Computed properties of LuCo2B2 (Fddd)

This crystal was modelled from YCo2B2 (Fddd) by replacing Y by Lu.

Method
We optimised the atoms and lattice with plane-wave r2SCAN in our DFT code, keeping the symmetry. We then ran the hybrid HSE06 (our DFT code) on the result. For comparison we relaxed it with PBEsol (our DFT code) and the machine-learned potential SevenNet-l3i5.

Computing times, on virtual CPUs of a shared AMD EPYC server
Method | k-points | One run
r2SCAN (our DFT code) | 8×8×8 | 1.8 min on 1 CPU
PBEsol (our DFT code) | 8×8×8 | 64 s on 1 CPU
r2SCAN+rVV10 (VASP) | 8×8×8 | not given
HSE06 (our DFT code) | 8×8×8 | 2.5 min on 8 CPUs
HSE12s (our DFT code) | 8×8×8 | 1.8 min on 8 CPUs
SevenNet-l3i5 | n/a | under 1 s on 1 CPU
One run is the wall time to compute the 10-atom cell from scratch, at fixed geometry with those k-points, plus any analysis of its bands, orbitals and charges, which differs between methods.

The properties listed below are for a state with no moment on Co. HSE06 tends to make a metal's bands too wide and its moments too large, so a GGA is often nearer to measurement. The density of states is a broadened average over interpolated bands, and can be 20% or more from the value at the Fermi level itself.

Structure
Orthorhombic, Fddd (No. 70, origin choice 1), with a = 5.464 Å, b = 8.523 Å, c = 9.874 Å
B 16f (0, 0.183, 0)
Co 16g (0, 0, 0.125)
Lu 8b (0, 0, 1/2)

Stability
At 0 K, PBEsol in the program VASP finds no imaginary vibration at the zone centre.

Properties
Property | r2SCAN | HSE06 | PBEsol | SevenNet-l3i5
Formation energy (eV/atom) | −0.486 | n/a | −0.555 | −0.593
Volume per atom (Å³) | 11.50 | n/a | 11.35 | 11.83
Bulk modulus (GPa) | n/a | n/a | 194 | 171
Density of states at E_F (states/eV per atom) | 0.40 | 0.28 | 0.44 | n/a
Shear modulus (GPa) | n/a | n/a | 56 | 41
Debye temperature from elasticity (K) | n/a | n/a | 370 | 319
Highest phonon at Γ (cm⁻¹) | n/a | n/a | 794 | 711

It has no band gap in r2SCAN. It has none in HSE06 or HSE12s either.